Relaxed structures: Mn2AlSi

Films of Mn2AlSi with (110) faces were cut to different thicknesses. Each has the bulk's composition, and bare surfaces. Indices refer to the conventional cell of the ordered crystal (P4/mmm). The in-plane lattice was held at the bulk's, and all atoms relaxed.

Mn2AlSi (P4/mmm), spin-polarized, relaxed in r2SCAN+rVV10:
{"group": "P4/mmm", "cell": {"a": 2.913, "c": 5.457}, "sites": [["Al", "1c", 0.5, 0.5, 0], ["Mn", "2g", 0, 0, 0.2718], ["Si", "1d", 0.5, 0.5, 0.5]]}

The (110) surface of Mn2AlSi (P4/mmm), 4.1 Å film, spin-polarized, relaxed in r2SCAN:
8
Lattice="5.4664 0 0 0 4.1279 0 0 0 15.0346" pbc="T T F"
Al 0 0 6.113
Si 2.733 0 6.175
Mn 1.412 2.064 6.527
Mn 4.054 2.064 6.527
Mn 1.412 0 8.507
Mn 4.054 0 8.507
Al 0 2.064 8.921
Si 2.733 2.064 8.86

The (110) surface of Mn2AlSi (P4/mmm), 4.1 Å film, spin-polarized, relaxed in PBEsol:
8
Lattice="5.5669 0 0 0 4.069 0 0 0 15.0346" pbc="T T F"
Al 0 0 6.191
Si 2.783 0 6.254
Mn 1.459 2.035 6.643
Mn 4.107 2.035 6.643
Mn 1.459 0 8.391
Mn 4.107 0 8.391
Al 0 2.035 8.844
Si 2.783 2.035 8.781

The (110) surface of Mn2AlSi (P4/mmm), 4.1 Å film, spin-polarized, relaxed in r2SCAN+rVV10:
8
Lattice="5.4553 0 0 0 4.1201 0 0 0 15.0346" pbc="T T F"
Al 0 0 6.127
Si 2.728 0 6.181
Mn 1.412 2.06 6.533
Mn 4.043 2.06 6.533
Mn 1.412 0 8.501
Mn 4.043 0 8.501
Al 0 2.06 8.908
Si 2.728 2.06 8.854

The (110) surface of Mn2AlSi (P4/mmm), 6.1 Å film, spin-polarized, relaxed in r2SCAN:
12
Lattice="5.4664 0 0 0 4.1279 0 0 0 17.0692" pbc="T T F"
Si 2.733 0 6.147
Al 0 0 6.298
Mn 1.439 2.064 6.321
Mn 4.028 2.064 6.321
Mn 1.462 0 8.535
Mn 4.004 0 8.535
Al 0 2.064 8.535
Si 2.733 2.064 8.535
Mn 1.439 2.064 10.748
Mn 4.028 2.064 10.748
Al 0 0 10.772
Si 2.733 0 10.922

The (110) surface of Mn2AlSi (P4/mmm), 6.1 Å film, spin-polarized, relaxed in PBEsol:
12
Lattice="5.5669 0 0 0 4.069 0 0 0 17.0692" pbc="T T F"
Al 0 0 6.342
Si 2.783 0 6.318
Mn 1.479 2.035 6.552
Mn 4.087 2.035 6.552
Mn 1.53 0 8.535
Mn 4.037 0 8.535
Al 0 2.035 8.535
Si 2.783 2.035 8.535
Mn 1.479 2.035 10.517
Mn 4.087 2.035 10.517
Al 0 0 10.727
Si 2.783 0 10.751

The (110) surface of Mn2AlSi (P4/mmm), 6.1 Å film, spin-polarized, relaxed in r2SCAN+rVV10:
12
Lattice="5.4553 0 0 0 4.1201 0 0 0 17.0692" pbc="T T F"
Si 2.728 0 6.152
Al 0 0 6.294
Mn 1.436 2.06 6.341
Mn 4.019 2.06 6.341
Mn 1.457 0 8.535
Mn 3.998 0 8.535
Al 0 2.06 8.535
Si 2.728 2.06 8.535
Mn 1.436 2.06 10.728
Mn 4.019 2.06 10.728
Al 0 0 10.775
Si 2.728 0 10.917

The (110) surface of Mn2AlSi (P4/mmm), 8.1 Å film, spin-polarized, relaxed in r2SCAN:
16
Lattice="5.4664 0 0 0 4.1279 0 0 0 19.1038" pbc="T T F"
Al 0 0 5.965
Si 2.733 0 5.981
Mn 1.438 2.064 6.465
Mn 4.028 2.064 6.465
Mn 1.459 0 8.222
Mn 4.008 0 8.222
Al 0 2.064 8.642
Si 2.733 2.064 8.713
Si 2.733 0 10.39
Al 0 0 10.462
Mn 1.459 2.064 10.882
Mn 4.008 2.064 10.882
Mn 1.438 0 12.638
Mn 4.028 0 12.638
Al 0 2.064 13.138
Si 2.733 2.064 13.123

The (110) surface of Mn2AlSi (P4/mmm), 8.1 Å film, spin-polarized, relaxed in PBEsol:
16
Lattice="5.5669 0 0 0 4.069 0 0 0 19.1038" pbc="T T F"
Al 0 0 6.257
Si 2.783 0 6.271
Mn 1.476 2.035 6.62
Mn 4.09 2.035 6.62
Mn 1.513 0 8.412
Mn 4.054 0 8.412
Al 0 2.035 8.64
Si 2.783 2.035 8.661
Si 2.783 0 10.443
Al 0 0 10.463
Mn 1.513 2.035 10.692
Mn 4.054 2.035 10.692
Mn 1.476 0 12.484
Mn 4.09 0 12.484
Al 0 2.035 12.847
Si 2.783 2.035 12.833

The (110) surface of Mn2AlSi (P4/mmm), 8.1 Å film, spin-polarized, relaxed in r2SCAN+rVV10:
16
Lattice="5.4553 0 0 0 4.1201 0 0 0 19.1038" pbc="T T F"
Al 0 0 5.959
Si 2.728 0 5.991
Mn 1.431 2.06 6.497
Mn 4.025 2.06 6.497
Mn 1.454 0 8.223
Mn 4.001 0 8.223
Al 0 2.06 8.648
Si 2.728 2.06 8.715
Si 2.728 0 10.389
Al 0 0 10.456
Mn 1.454 2.06 10.881
Mn 4.001 2.06 10.881
Mn 1.431 0 12.606
Mn 4.025 0 12.606
Al 0 2.06 13.144
Si 2.728 2.06 13.113
